Computed properties of ZnIn2SiO6 (I4/m)

This crystal was derived from MgIn2SiO6 (I4/m; itself made from LaAlO3 by substitution) by replacing Mg by Zn.

Structure relaxed by LDA in a DFT program. Also run on that structure: the hybrid HSE06 and r2SCAN. Relaxed separately: the machine-learned potential MACE-MPA-0.

Computing times, on virtual CPUs of a shared Intel Xeon (Granite Rapids) server
Method | k-points | One run
LDA | 8×8×8 | 72 s on 1 CPU
r2SCAN | 8×8×8 | 54 s on 1 CPU
HSE06 | 4×4×4 | 2.4 min on 1 CPU
MACE-MPA-0 | n/a | under 1 s on 1 CPU
One run is the wall time to compute the 10-atom cell from scratch, at fixed geometry with those k-points, plus any analysis of its bands, orbitals and charges, which differs between methods.

A machine-learned potential finds that this structure, once disturbed, distorts and gains at least 164 meV per atom. The HSE06 k-mesh misses a band edge, which was reached by a step of 0.15 eV along the LDA bands.

Property | Method and value
Band gap (eV) | LDA gives 0.85, HSE06 gives 2.31, r2SCAN gives 1.35
Formation energy (eV/atom) | LDA gives −1.975, MACE-MPA-0 gives −1.785
Volume per atom (Å³) | LDA gives 10.01, MACE-MPA-0 gives 10.76
Harmonic-mean electron mass (m_e) | LDA gives 0.305, r2SCAN gives 0.280

In LDA the gap is indirect; the valence edge is mainly O p; the conduction edge is mainly In s, O p and O s.

At 0 K, MACE-MPA-0 finds it unstable, with imaginary vibration at the zone centre (down to 263i cm⁻¹).

The crystal is tetragonal (I4/m). Its primitive cell in extended XYZ format, in Å:
10
Lattice="-2.6614 2.6614 3.5332 2.6614 -2.6614 3.5332 2.6614 2.6614 -3.5332" pbc="T T T"
O -0.765 1.643 3.533
O 3.427 1.018 0
O 1.018 1.896 0
O 1.643 0.765 3.533
O 0 0 5.222
O 0 0 1.845
Zn 0 0 0
Si 0 0 3.533
In 0 2.661 1.767
In 2.661 0 1.767

Zn has 6 O at 1.84 to 2.15 Å; In has 4 O at 2.18 Å; Si has 6 O at 1.69 to 1.81 Å.